Crystal record: Lu2CoSi4O12 (C2/m)

The starting structure is that of Dy2CuGe4O12 (P-1), with Cu replaced by Co, Dy replaced by Lu, and Ge replaced by Si. With the Lu_3 pseudopotential, Lu's bonds to O and F come out up to about 1% shorter than in all-electron runs with the same functional, and volumes up to 4% smaller.

VASP relaxed the atoms and the lattice in PBE+U, with PBE PAW potentials (O, Si, Co, Lu_3), a 520 eV cutoff, Gaussian smearing of 0.05 eV, U = 3.32 eV on Co d and 5×4×4 k-points along the computed cell's own vectors. r2SCAN was run once at that geometry, with no U, from the same starting spins. The spins are collinear and spin–orbit coupling is left out, so no moment has an orbital part. An atom's moment is the part within a sphere round it, so the atoms' moments needn't add up to the cell's. In a test, such moments on V to Ni lay typically 0.2 to 0.4 μB from measured ordered moments.

Computing times, on virtual CPUs of a shared server
Method | k-points | Work | Runs | Total CPU time
PBE+U (VASP) | 5×4×4 | 1 cell of 19 atoms, relaxed | 2 | 2.5 h
r2SCAN (VASP) | 5×4×4 | 1 cell of 19 atoms, fixed geometry | 1 | 69 min
A total includes any relaxation, mostly from another method's geometry, and further runs for band edges, spin states, other properties or references, whose cells and meshes can differ.

The PBE+U formation energy is against the pure elements, each relaxed by the same method but with no U on Co. It includes the fitted corrections of Wang et al. (2021) that the Materials Project uses: −0.687 eV for each O and −1.638 eV for each Co. In a test on known compounds, such values lay typically 0.05 eV per atom from measured enthalpies, and over 0.18 in one case of ten. It doesn't show whether the crystal is stable against other compounds.

The crystal is monoclinic, C2/m (No. 12), with a = 6.910 Å, b = 14.409 Å, c = 4.815 Å, β = 101.8°. These and the sites are of the conventional cell, and the computed one has 19 atoms.

Element | Site | Position | Spin moment in PBE+U (μB) | Spin moment in r2SCAN (μB)
O | 8j | 0.2412, 0.3123, 0.2112 | 0.00 | 0.00
O | 4h | 0, 0.3864, 1/2 | 0.00 | 0.00
O | 4i | 0.2645, 0, 0.7297 | 0.02 | 0.02
O | 8j | 0.1184, 0.1044, 0.2743 | 0.03 | 0.04
Si | 8j | 0.2794, 0.1028, 0.5720 | 0.00 | 0.00
Co | 2a | 0, 0, 0 | 2.76 | 2.73
Lu | 4g | 0, 0.2185, 0 | 0.00 | 0.00

Property | Method and value
Net spin moment of the 19-atom cell | PBE+U gives 3.00 μB, r2SCAN gives 3.00 μB
Formation energy | PBE+U gives −3.319 eV/atom
Volume | PBE+U gives 12.35 Å³ per atom

In PBE+U the state given has parallel spins, and a gap at the computed k-points. Its spins started with sizes of 4 μB on Co. The crystal was relaxed from a start with parallel spins. No other order was tried, so the true one is left open. The relaxation kept the symmetry of the atoms and their starting spins. Any distortions of under 0.02 Å were then averaged out. The crystal started in the space group P-1 and ended in C2/m.